Relaxed structures: ZnP2O6

Films of ZnP2O6 with (001) faces were cut to different thicknesses. Each has the bulk's composition, and bare surfaces. The in-plane lattice was held at the bulk's, and all atoms relaxed.

The (001) surface of ZnP2O6 (C2/c), 4.7 Å film, relaxed in PBE (VASP):
18
Lattice="6.758 0 0 -0.5996 6.7313 0 0 0 17.3841" pbc="T T F"
O 0.551 6.034 5.52
P 0.983 6.38 6.876
O 2.984 0.152 7.185
O 4.905 2.344 7.209
Zn 4.833 0.35 7.673
O 0.455 0.384 7.748
O 1.021 4.856 7.827
O 5.194 4.734 8.213
P 4.977 3.138 8.461
P -0.042 4.712 8.923
O -0.258 3.116 9.171
O 5.08 0.735 9.636
O 3.915 2.994 9.557
Zn 0.703 0.769 9.711
O 2.551 0.966 10.199
O 0.031 5.505 10.175
P 3.952 1.469 10.508
O 4.385 1.816 11.864

The (001) surface of ZnP2O6 (C2/c), 9.5 Å film, relaxed in PBE (VASP):
36
Lattice="6.758 0 0 -0.5996 6.7313 0 0 0 22.1257" pbc="T T F"
O 1.933 4.517 6.197
O 0.573 6.695 6.733
P 1.857 5.861 6.793
O 5.352 4.311 6.983
O 3.164 6.65 7.044
Zn 5.21 6.381 7.093
O 5.916 1.892 7.894
P 5.344 3.287 8.055
O 3.851 3.185 8.659
O 1.525 5.272 8.839
O 5.884 6.255 9.14
O 6.207 3.797 9.392
P 0.2 5.23 9.524
Zn 0.003 1.436 9.735
O 1.898 2.019 9.733
P 3.3 2.453 9.964
O 4.331 1.434 10.439
O 3.314 3.703 11.014
O 0.4 5.265 11.112
O -0.019 0.803 11.686
P 0.413 6.515 12.161
O 2.414 0.218 12.393
Zn 4.31 0.801 12.391
P 3.514 3.738 12.602
O 4.265 5.171 12.733
O 4.587 2.713 12.985
O 2.188 3.697 13.287
O -0.138 5.784 13.467
P 5.127 5.681 14.07
O 5.155 0.345 14.232
Zn 5.261 2.587 15.032
O 0.549 2.319 15.082
O 5.119 4.657 15.143
P 1.856 3.107 15.332
O 3.14 2.273 15.393
O 1.781 4.451 15.929
